Relaxed structures: Al2Cu

Films of Al2Cu with (001) faces were cut to different thicknesses. Each has the bulk's composition, and bare surfaces. Indices refer to the conventional cell of the ordered crystal (P2/m). On the cubic axes of the simpler crystal in which Al and Cu aren't told apart, (001) is of the type {111}. The in-plane lattice was held at the bulk's, and all atoms relaxed.

Al2Cu (P2/m), relaxed in PBEsol (Quantum ESPRESSO):
{"group": "P2/m", "cell": {"a": 4.714, "b": 2.747, "c": 6.562, "beta": 92.63}, "sites": [["Al", "1a", 0, 0, 0], ["Al", "1e", 0.5, 0.5, 0], ["Al", "2n", 0.2001, 0.5, 0.3523], ["Cu", "2m", 0.3107, 0, 0.6785]]}

The (001) surface of Al2Cu (P2/m), 6.6 Å film, relaxed in PBEsol (Quantum ESPRESSO):
6
Lattice="2.7456 0 0 0 4.7119 0 0 0 17.6361" pbc="T T F"
Al 1.373 3.622 6.493
Cu 0 1.262 6.746
Al 1.373 2.118 8.818
Al 0 4.474 8.818
Cu 0 2.975 10.89
Al 1.373 0.615 11.143

The (001) surface of Al2Cu (P2/m), 13.2 Å film, relaxed in PBEsol (Quantum ESPRESSO):
12
Lattice="2.7456 0 0 0 4.7119 0 0 0 24.2185" pbc="T T F"
Al 1.373 3.668 6.568
Cu 0 1.299 6.816
Al 1.373 2.133 8.852
Al 0 4.481 8.882
Cu 0 2.921 10.982
Al 1.373 0.625 11.138
Al 1.373 3.375 13.08
Cu 0 1.078 13.237
Al 0 4.23 15.337
Al 1.373 1.866 15.366
Cu 0 2.7 17.403
Al 1.373 0.331 17.651

The (001) surface of Al2Cu (P2/m), 19.7 Å film, relaxed in PBEsol (Quantum ESPRESSO):
18
Lattice="2.7456 0 0 0 4.7119 0 0 0 30.8008" pbc="T T F"
Al 1.373 3.656 6.501
Cu 0 1.309 6.761
Al 1.373 2.148 8.812
Al 0 4.496 8.836
Cu 0 2.95 10.934
Al 1.373 0.653 11.137
Al 1.373 3.381 13.07
Cu 0 1.074 13.281
Al 1.373 1.881 15.4
Al 0 4.237 15.4
Cu 0 2.688 17.519
Al 1.373 0.381 17.73
Al 1.373 3.108 19.664
Cu 0 0.812 19.867
Al 1.373 1.614 21.989
Al 0 3.978 21.965
Cu 0 2.453 24.04
Al 1.373 0.105 24.3
